Relaxed structures: GeSi3

The amount of P in GeSi3 was varied, by putting it in place of one Si atom (site 4 of 6) in cells of 32, 16 and 8 atoms. In each cell the atoms and the lattice relaxed.

GeSi3 (Cm), relaxed in PBE (GPAW):
{"group": "Cm", "cell": {"a": 14.556, "b": 3.904, "c": 6.756, "beta": 117.65}, "sites": [["Ge", "2a", 0.0326, 0.5, 0.1998], ["Ge", "2a", 0.2807, 0.5, 0.1132], ["Si", "2a", 0.0304, 0, 0.6967], ["Si", "2a", 0.216, 0, 0.8779], ["Si", "2a", 0.2211, 0.5, 0.3926], ["Si", "2a", 0.2822, 0, 0.6163], ["Si", "2a", 0.4681, 0, 0.7976], ["Si", "2a", 0.469, 0.5, 0.306]]}

P substituting for Si (site 4 of 6) in GeSi3 (Cm), 4.17% P, relaxed in PBE (GPAW):
32
Lattice="3.1398 -3.9045 -6.0032 3.1398 3.9045 -6.0032 11.3523 3.9045 5.9588" pbc="T T T"
Si 8.389 -0.001 -8.385
Si 11.803 1.952 -7.862
Si 4.568 0.023 -7.833
Ge 6.684 0.003 -6.677
Si 6.839 -1.952 -5.277
Si 6.878 1.952 -5.268
Si 14.13 3.908 -5.299
P 2.95 -1.952 -4.792
Si 10.204 -0.004 -4.82
Si 2.983 1.952 -4.794
Si 10.204 3.909 -4.82
Si 9.004 1.952 -4.192
Si 16.25 3.893 -4.206
Si 5.055 -1.952 -3.714
Si 5.096 1.952 -3.711
Si 12.344 3.908 -3.735
Si 5.249 0.001 -2.382
Si 12.515 1.952 -2.403
Si 12.512 5.857 -2.399
Si 8.651 1.952 -1.863
Si 1.428 -0.023 -1.83
Ge 14.672 1.952 -1.29
Ge 7.397 -0.007 -1.23
Ge 7.397 3.912 -1.23
Ge 14.637 5.857 -1.243
Ge 3.544 -0.003 -0.674
Ge 10.79 1.952 -0.71
Ge 10.797 5.857 -0.702
Si 10.99 3.901 0.704
Si 5.838 1.952 1.81
Si 13.11 3.916 1.798
Si 9.204 3.901 2.268

P substituting for Si (site 4 of 6) in GeSi3 (Cm), 8.33% P, relaxed in PBE (GPAW):
16
Lattice="7.2147 1.956 -0.0365 4.0762 -1.954 5.972 3.1366 -3.9069 -6.0074" pbc="T T T"
Si 8.956 -1.962 -4.194
Si 5.039 -1.951 -3.724
Si 5.235 -3.905 -2.402
Si 8.648 -1.925 -1.868
Ge 7.399 -3.896 -1.299
Ge 7.35 -0.005 -1.245
Ge 10.765 -1.949 -0.714
Ge 3.539 -0.006 -0.669
Si 10.906 -3.905 0.689
Si 3.735 -1.959 0.735
P 7.011 -3.908 1.167
Si 7.041 0.003 1.168
Si 5.848 -1.946 1.821
Si 9.162 0.004 2.248
Si 9.29 -1.95 3.571
Si 5.497 -1.979 4.142

P substituting for Si (site 4 of 6) in GeSi3 (Cm), 16.7% P, relaxed in PBE (GPAW):
8
Lattice="0 3.9181 0 -3.1149 0 6.0529 7.1221 -1.9591 -0.0574" pbc="T T T"
Si 3.668 1.959 0.737
P -0.208 1.959 1.207
Si 5.778 1.959 1.836
Si 1.87 1.959 2.292
Si 2.02 0 3.601
Si -1.679 0 4.207
Ge 4.173 0 4.714
Ge 0.408 0 5.389
